Relaxed structures: Cu2ZnSnS4

The amount of I in Cu2ZnSnS4 was varied, by putting it in place of one S atom in cells of 32, 16 and 8 atoms. In each cell the atoms and the lattice relaxed.

Cu2ZnSnS4 (I-4), relaxed in rev-vdW-DF2 (VASP):
{"group": "I-4", "cell": {"a": 5.436, "c": 10.876}, "sites": [["Cu", "2a", 0, 0, 0], ["Cu", "2d", 0, 0.5, 0.75], ["S", "8g", 0.2332, 0.7409, 0.8797], ["Sn", "2c", 0, 0.5, 0.25], ["Zn", "2b", 0, 0, 0.5]]}

I substituting for S in Cu2ZnSnS4 (I-4), 6.25% I, relaxed in r2SCAN (our DFT code):
32
Lattice="-5.4443 -5.4294 0.0321 -5.4976 5.4827 -0.0074 5.4957 0.0129 -10.9824" pbc="T T T"
S -1.295 -1.244 -9.664
S 1.63 1.217 -9.717
S -4.028 1.416 -9.682
S -1.482 4.34 -9.739
Sn -0.466 2.234 -8.736
Cu -2.476 0.285 -8.419
Sn 0.068 -2.683 -8.206
Cu 2.788 -0.009 -8.192
I -4.119 -1.397 -6.912
S -1.384 -4.089 -6.791
S 1.477 -1.286 -6.778
S -1.506 1.302 -6.587
Zn 0.009 -0.012 -5.447
Cu -2.792 2.788 -5.435
Cu -2.522 -2.875 -5.26
Zn -5.578 0.184 -5.308
S -4.093 -4.025 -4.088
S -6.825 -1.359 -4.101
S -1.264 -1.43 -4.054
S -4.16 1.527 -4.063
Cu -5.464 -2.693 -2.793
Sn -2.711 0.05 -2.739
Sn -8.206 0.051 -2.648
Cu -5.48 2.769 -2.631
S -4.214 -1.347 -1.419
S -1.247 1.449 -1.375
S -4.166 4.082 -1.256
S -6.795 1.477 -1.249
Zn -2.79 -2.562 -0.053
Cu -5.443 -5.405 0.022
Zn -8.138 -2.704 0.021
Cu -5.408 0.071 -0.021

I substituting for S in Cu2ZnSnS4 (I-4), 6.25% I, relaxed in PBEsol (our DFT code):
32
Lattice="-5.4146 -5.3987 0.0173 -5.4558 5.4399 -0.0055 5.4469 0.0021 -10.8794" pbc="T T T"
S -1.528 4.313 -9.651
S -1.326 -1.233 -9.596
S 1.611 1.133 -9.636
S -4.005 1.346 -9.615
Sn -0.381 2.301 -8.63
Cu -2.479 0.259 -8.347
Sn 0.055 -2.678 -8.143
Cu 2.755 -0.019 -8.082
I -4.059 -1.366 -6.841
S -1.416 -4.087 -6.728
S 1.478 -1.284 -6.706
S -1.492 1.301 -6.59
Zn 0.012 -0.009 -5.411
Cu -2.758 2.756 -5.4
Cu -2.522 -2.857 -5.218
Zn -5.56 0.183 -5.242
S -4.097 -3.981 -4.077
S -6.773 -1.4 -4.086
S -4.132 1.537 -4.052
S -1.242 -1.441 -4.049
Cu -5.437 -2.689 -2.773
Sn -2.697 0.036 -2.708
Sn -8.163 0.031 -2.627
Cu -5.439 2.745 -2.626
S -4.224 -1.366 -1.395
S -1.215 1.442 -1.337
S -6.717 1.473 -1.24
S -4.179 4.02 -1.225
Zn -2.782 -2.582 -0.068
Zn -8.096 -2.701 0.009
Cu -0.01 0.012 -0.003
Cu -5.395 0.052 -0.026

I substituting for S in Cu2ZnSnS4 (I-4), 12.5% I, relaxed in r2SCAN (our DFT code):
16
Lattice="-2.8205 2.7372 5.5226 2.799 -2.8075 5.5472 5.4923 5.4179 -0.0461" pbc="T T T"
S 1.44 1.358 1.33
S 3.999 4.25 1.301
Sn 0.016 2.74 2.812
Cu 2.788 5.419 2.837
I 6.879 3.922 3.972
S 4.081 6.742 4.23
S 3.934 1.308 4.304
S 1.392 4.193 4.251
Zn 5.469 0.079 5.478
Cu 2.726 2.81 5.609
Zn -0.052 0.04 5.685
Cu -2.645 2.567 5.715
S 1.406 1.39 6.917
S 4.394 3.836 6.878
Sn 2.199 4.835 7.693
Cu 0.143 2.908 8.086

I substituting for S in Cu2ZnSnS4 (I-4), 12.5% I, relaxed in PBEsol (our DFT code):
16
Lattice="-2.7945 2.7222 5.4806 2.7732 -2.782 5.5 5.4444 5.3811 -0.0408" pbc="T T T"
S 1.439 1.326 1.303
S 3.939 4.255 1.289
Sn 0.022 2.727 2.797
Cu 2.756 5.384 2.843
I 6.829 3.905 3.95
S 4.014 6.689 4.215
S 3.89 1.28 4.257
S 1.418 4.173 4.251
Zn 5.428 0.067 5.435
Cu 2.719 2.773 5.544
Zn -0.06 0.053 5.649
Cu -2.641 2.573 5.658
S 1.388 1.418 6.843
S 4.359 3.78 6.812
Sn 2.212 4.852 7.65
Cu 0.128 2.878 8.022

I substituting for S in Cu2ZnSnS4 (I-4), 25% I, relaxed in r2SCAN (our DFT code):
8
Lattice="5.6856 -0.1981 -0.0667 -0.1968 5.6269 -0.0676 -3.007 2.846 5.7338" pbc="T T T"
Zn 2.557 2.927 0.063
Cu 0.07 5.383 0.261
S 4.017 4.269 1.294
S 1.594 1.258 1.372
Sn -0.513 2.386 2.474
Cu 2.938 5.795 2.536
I 1.201 4.168 4.193
S -1.871 6.98 4.471

I substituting for S in Cu2ZnSnS4 (I-4), 25% I, relaxed in PBEsol (our DFT code):
8
Lattice="5.629 -0.1788 -0.0672 -0.1783 5.5516 -0.0527 -2.9696 2.8137 5.6753" pbc="T T T"
Zn 2.561 2.895 0.075
Cu 0.018 5.4 0.198
S 3.999 4.246 1.292
S 1.604 1.22 1.353
Sn -0.496 2.334 2.428
Cu 2.897 5.687 2.58
I 1.249 4.111 4.183
S -1.841 6.904 4.445

I substituting for S in Cu2ZnSnS4 (I-4), 25% I, relaxed in rev-vdW-DF2 (VASP):
8
Lattice="5.7098 -0.1803 -0.0751 -0.1801 5.6187 -0.053 -3.0189 2.8476 5.7592" pbc="T T T"
Zn 2.581 2.934 0.071
Cu 0.039 5.429 0.223
S 4.047 4.289 1.297
S 1.618 1.242 1.364
Sn -0.482 2.392 2.495
Cu 2.94 5.759 2.59
I 1.253 4.173 4.238
S -1.879 6.979 4.499
